Relaxed structures: CrAs

Films of CrAs with (100) faces were cut to different thicknesses. Each has the bulk's composition, and bare surfaces. The in-plane lattice was held at the bulk's, and all atoms relaxed.

CrAs (Pnma), spin-polarized, relaxed in PBEsol (VASP):
{"group": "Pnma", "cell": {"a": 5.586, "b": 3.471, "c": 6.188}, "sites": [["As", "4c", 0.2109, 0.25, 0.5784], ["Cr", "4c", 0.0025, 0.25, 0.2127]]}

The (100) surface of CrAs (Pnma), 5.6 Å film, spin-polarized, relaxed in PBEsol (VASP) (doubtful: the cells may differ in a second way, such as a distortion that only some of them made, so their differences needn't come from the stated change):
8
Lattice="3.4705 0 0 0 6.1878 0 0 0 18.1481" pbc="T T F"
As 2.603 2.727 6.106
Cr 0.868 1.923 7.557
Cr 2.603 4.238 7.913
As 2.603 0.394 8.656
As 0.868 3.488 9.493
Cr 0.868 1.144 10.235
Cr 2.603 5.017 10.591
As 0.868 5.821 12.042

The (100) surface of CrAs (Pnma), 8.4 Å film, spin-polarized, relaxed in PBEsol (VASP) (doubtful: the cells may differ in a second way, such as a distortion that only some of them made, so their differences needn't come from the stated change):
12
Lattice="3.4705 0 0 0 6.1878 0 0 0 20.9412" pbc="T T F"
As 2.603 2.665 6.085
Cr 0.868 1.869 7.604
Cr 2.603 4.354 7.752
As 2.603 0.438 8.765
As 0.868 3.59 9.328
Cr 0.868 1.278 10.389
Cr 2.603 4.91 10.552
As 2.603 2.598 11.613
As 0.868 5.75 12.177
Cr 0.868 1.834 13.19
Cr 2.603 4.319 13.337
As 0.868 3.522 14.856

The (100) surface of CrAs (Pnma), 11.2 Å film, spin-polarized, relaxed in PBEsol (VASP) (doubtful: the cells may differ in a second way, such as a distortion that only some of them made, so their differences needn't come from the stated change):
16
Lattice="3.4705 0 0 0 6.1878 0 0 0 23.7343" pbc="T T F"
As 2.603 2.615 6.384
Cr 0.868 1.485 7.625
Cr 2.603 4.724 7.614
As 0.868 3.597 8.907
As 2.603 0.473 9.191
Cr 0.868 1.735 10.478
Cr 2.603 4.426 10.488
As 0.868 5.696 11.663
As 2.603 2.602 12.071
Cr 0.868 1.332 13.246
Cr 2.603 4.829 13.256
As 0.868 3.567 14.544
As 2.603 0.503 14.828
Cr 0.868 1.63 16.12
Cr 2.603 4.579 16.109
As 0.868 5.709 17.35
